Relaxed structures: Ir2Ni3Cu3Al8

One point defect at a time was put into Ir2Ni3Cu3Al8: Cu vacancy (next to 8 Al, 5 Cu and 1 Ni); Ir vacancy (8-fold site). The perfect cell has 32 atoms. Its lattice was held, and the atoms relaxed.

Ir2Ni3Cu3Al8 (P4mm), relaxed in r2SCAN:
{"group": "P4mm", "cell": {"a": 4.133, "c": 11.879}, "sites": [["Al", "2c", 0, 0.5, 0.2473], ["Al", "2c", 0, 0.5, 0.5056], ["Al", "2c", 0, 0.5, 0.7563], ["Al", "2c", 0, 0.5, 0.9906], ["Cu", "1a", 0, 0, 0.1156], ["Cu", "1a", 0, 0, 0.3784], ["Cu", "1b", 0.5, 0.5, 0.1203], ["Ir", "1a", 0, 0, 0.6319], ["Ir", "1b", 0.5, 0.5, 0.3734], ["Ni", "1a", 0, 0, 0.876], ["Ni", "1b", 0.5, 0.5, 0.6278], ["Ni", "1b", 0.5, 0.5, 0.8768]]}

Ir2Ni3Cu3Al8 (P4mm), relaxed in PBEsol:
{"group": "P4mm", "cell": {"a": 4.128, "c": 11.877}, "sites": [["Al", "2c", 0, 0.5, 0.2472], ["Al", "2c", 0, 0.5, 0.5057], ["Al", "2c", 0, 0.5, 0.7563], ["Al", "2c", 0, 0.5, 0.9906], ["Cu", "1a", 0, 0, 0.1154], ["Cu", "1a", 0, 0, 0.3788], ["Cu", "1b", 0.5, 0.5, 0.1204], ["Ir", "1a", 0, 0, 0.632], ["Ir", "1b", 0.5, 0.5, 0.3732], ["Ni", "1a", 0, 0, 0.8759], ["Ni", "1b", 0.5, 0.5, 0.6276], ["Ni", "1b", 0.5, 0.5, 0.877]]}

Ir2Ni3Cu3Al8 (P4mm), relaxed in r2SCAN+SOC:
{"group": "P4mm", "cell": {"a": 4.136, "c": 11.862}, "sites": [["Al", "2c", 0, 0.5, 0.2474], ["Al", "2c", 0, 0.5, 0.5055], ["Al", "2c", 0, 0.5, 0.7562], ["Al", "2c", 0, 0.5, 0.9907], ["Cu", "1a", 0, 0, 0.1155], ["Cu", "1a", 0, 0, 0.3785], ["Cu", "1b", 0.5, 0.5, 0.1204], ["Ir", "1a", 0, 0, 0.6319], ["Ir", "1b", 0.5, 0.5, 0.3733], ["Ni", "1a", 0, 0, 0.8759], ["Ni", "1b", 0.5, 0.5, 0.6277], ["Ni", "1b", 0.5, 0.5, 0.8769]]}

A neutral Cu vacancy (next to 8 Al, 5 Cu and 1 Ni) in Ir2Ni3Cu3Al8 (P4mm), 32-atom cell, relaxed in r2SCAN (doubtful: the result may have an error that comes from the set-up or the analysis):
{"group": "I4mm", "cell": {"a": 5.845, "c": 23.759}, "sites": [["Al", "8c", 0.2424, 0.2424, 0.9979], ["Al", "8c", 0.2465, 0.2465, 0.1214], ["Al", "8c", 0.2481, 0.2481, 0.3791], ["Al", "8c", 0.2481, 0.2481, 0.7521], ["Cu", "2a", 0, 0, 0.1887], ["Cu", "2a", 0, 0, 0.5569], ["Cu", "2a", 0, 0, 0.6852], ["Cu", "4b", 0, 0.5, 0.0602], ["Ir", "2a", 0, 0, 0.3149], ["Ir", "2a", 0, 0, 0.8167], ["Ir", "4b", 0, 0.5, 0.1856], ["Ni", "2a", 0, 0, 0.4403], ["Ni", "2a", 0, 0, 0.9363], ["Ni", "4b", 0, 0.5, 0.3139], ["Ni", "4b", 0, 0.5, 0.4409]]}

A neutral Cu vacancy (next to 8 Al, 5 Cu and 1 Ni) in Ir2Ni3Cu3Al8 (P4mm), 32-atom cell, relaxed in PBEsol (doubtful: the result may have an error that comes from the set-up or the analysis):
{"group": "I4mm", "cell": {"a": 5.838, "c": 23.755}, "sites": [["Al", "8c", 0.242, 0.242, 0.9981], ["Al", "8c", 0.2456, 0.2456, 0.1212], ["Al", "8c", 0.2476, 0.2476, 0.7521], ["Al", "8c", 0.2477, 0.2477, 0.3791], ["Cu", "2a", 0, 0, 0.1893], ["Cu", "2a", 0, 0, 0.5569], ["Cu", "2a", 0, 0, 0.6846], ["Cu", "4b", 0, 0.5, 0.0602], ["Ir", "2a", 0, 0, 0.3147], ["Ir", "2a", 0, 0, 0.817], ["Ir", "4b", 0, 0.5, 0.1855], ["Ni", "2a", 0, 0, 0.4405], ["Ni", "2a", 0, 0, 0.9361], ["Ni", "4b", 0, 0.5, 0.3138], ["Ni", "4b", 0, 0.5, 0.4411]]}

A neutral Cu vacancy (next to 8 Al, 5 Cu and 1 Ni) in Ir2Ni3Cu3Al8 (P4mm), 32-atom cell, relaxed in r2SCAN+SOC (doubtful: the result may have an error that comes from the set-up or the analysis):
{"group": "I4mm", "cell": {"a": 5.849, "c": 23.724}, "sites": [["Al", "8c", 0.2424, 0.2424, 0.9979], ["Al", "8c", 0.2468, 0.2468, 0.1215], ["Al", "8c", 0.2481, 0.2481, 0.3791], ["Al", "8c", 0.2482, 0.2482, 0.7521], ["Cu", "2a", 0, 0, 0.1888], ["Cu", "2a", 0, 0, 0.5568], ["Cu", "2a", 0, 0, 0.6855], ["Cu", "4b", 0, 0.5, 0.0603], ["Ir", "2a", 0, 0, 0.3149], ["Ir", "2a", 0, 0, 0.8166], ["Ir", "4b", 0, 0.5, 0.1855], ["Ni", "2a", 0, 0, 0.4402], ["Ni", "2a", 0, 0, 0.9362], ["Ni", "4b", 0, 0.5, 0.3139], ["Ni", "4b", 0, 0.5, 0.4409]]}

A neutral Ir vacancy (8-fold site) in Ir2Ni3Cu3Al8 (P4mm), 32-atom cell, relaxed in r2SCAN:
{"group": "I4mm", "cell": {"a": 5.845, "c": 23.759}, "sites": [["Al", "8c", 0.24, 0.24, 0.3751], ["Al", "8c", 0.2425, 0.2425, 0.2557], ["Al", "8c", 0.2457, 0.2457, 0.6247], ["Al", "8c", 0.2468, 0.2468, 0.9942], ["Cu", "2a", 0, 0, 0.0606], ["Cu", "2a", 0, 0, 0.1869], ["Cu", "2a", 0, 0, 0.5556], ["Cu", "2a", 0, 0, 0.6951], ["Cu", "4b", 0, 0.5, 0.0602], ["Ir", "2a", 0, 0, 0.8161], ["Ir", "4b", 0, 0.5, 0.189], ["Ni", "2a", 0, 0, 0.4398], ["Ni", "2a", 0, 0, 0.935], ["Ni", "4b", 0, 0.5, 0.3141], ["Ni", "4b", 0, 0.5, 0.4345]]}

A neutral Ir vacancy (8-fold site) in Ir2Ni3Cu3Al8 (P4mm), 32-atom cell, relaxed in PBEsol:
{"group": "I4mm", "cell": {"a": 5.838, "c": 23.755}, "sites": [["Al", "8c", 0.2397, 0.2397, 0.375], ["Al", "8c", 0.2417, 0.2417, 0.2558], ["Al", "8c", 0.245, 0.245, 0.6248], ["Al", "8c", 0.2463, 0.2463, 0.9942], ["Cu", "2a", 0, 0, 0.0611], ["Cu", "2a", 0, 0, 0.1864], ["Cu", "2a", 0, 0, 0.5553], ["Cu", "2a", 0, 0, 0.6959], ["Cu", "4b", 0, 0.5, 0.0603], ["Ir", "2a", 0, 0, 0.816], ["Ir", "4b", 0, 0.5, 0.189], ["Ni", "2a", 0, 0, 0.44], ["Ni", "2a", 0, 0, 0.9346], ["Ni", "4b", 0, 0.5, 0.3141], ["Ni", "4b", 0, 0.5, 0.4344]]}

A neutral Ir vacancy (8-fold site) in Ir2Ni3Cu3Al8 (P4mm), 32-atom cell, relaxed in r2SCAN+SOC:
{"group": "I4mm", "cell": {"a": 5.849, "c": 23.724}, "sites": [["Al", "8c", 0.2399, 0.2399, 0.3751], ["Al", "8c", 0.2426, 0.2426, 0.2557], ["Al", "8c", 0.2457, 0.2457, 0.6247], ["Al", "8c", 0.2468, 0.2468, 0.9942], ["Cu", "2a", 0, 0, 0.0605], ["Cu", "2a", 0, 0, 0.1868], ["Cu", "2a", 0, 0, 0.5556], ["Cu", "2a", 0, 0, 0.6951], ["Cu", "4b", 0, 0.5, 0.0603], ["Ir", "2a", 0, 0, 0.8162], ["Ir", "4b", 0, 0.5, 0.1891], ["Ni", "2a", 0, 0, 0.4398], ["Ni", "2a", 0, 0, 0.9349], ["Ni", "4b", 0, 0.5, 0.3141], ["Ni", "4b", 0, 0.5, 0.4345]]}
